Crystal record: Sc4Ru8Ga2AlIn (I4/mmm)

This crystal was modelled from Sc2Ru4GaAl (P4/mmm) by replacing 50% of the Al by In in an ordered pattern.

VASP relaxed the cell in r2SCAN, with PBE PAW potentials (Al, Sc_sv, Ga_d, Ru_pv, In_d), a 450 eV cutoff, Gaussian smearing of 0.1 eV. A copy was also relaxed with PBEsol (GPAW) and the machine-learned potential PET-MAD-S 1.6.

Computing times, on virtual CPUs of a shared Intel Xeon server
Method | k-points | One run
r2SCAN (VASP) | 6×6×6 | not given
r2SCAN (GPAW) | 6×6×6 | 11 min on 8 CPUs
PBEsol (GPAW) | 6×6×6 | 4.1 min on 8 CPUs
TM (VASP) | 6×6×6 | not given
PET-MAD-S 1.6 | n/a | under 1 s on 1 CPU
One run is the wall time to compute the 16-atom cell from scratch, at fixed geometry with those k-points, plus any analysis of its bands, orbitals and charges, which differs between methods.

The density of states is a broadened average over interpolated bands, and can be 20% or more from the value at the Fermi level itself.

Tetragonal, I4/mmm (No. 139), with a = 6.248 Å, c = 12.500 Å
In 2a (0, 0, 0)
Al 2b (0, 0, 1/2)
Sc 4c (0, 1/2, 0), 4e (0, 0, 0.2413)
Ga 4d (0, 1/2, 1/4)
Ru 16m (0.261, 0.261, 0.1282)

Formation energy (eV/atom): r2SCAN gives −0.461, PBEsol gives −0.409, PET-MAD-S 1.6 gives −0.500
Volume per atom (Å³): r2SCAN gives 15.25, PBEsol gives 14.94, PET-MAD-S 1.6 gives 15.19
Bulk modulus (GPa): PET-MAD-S 1.6 gives 158
Density of states within 0.4 eV of E_F (states/eV per atom): r2SCAN gives 0.99, PBEsol gives 1.03

It has no band gap in r2SCAN, and the states at the Fermi level are mainly Ru d.

At 0 K, PET-MAD-S 1.6 finds it unstable, with imaginary vibration at the zone centre (down to 177i cm⁻¹).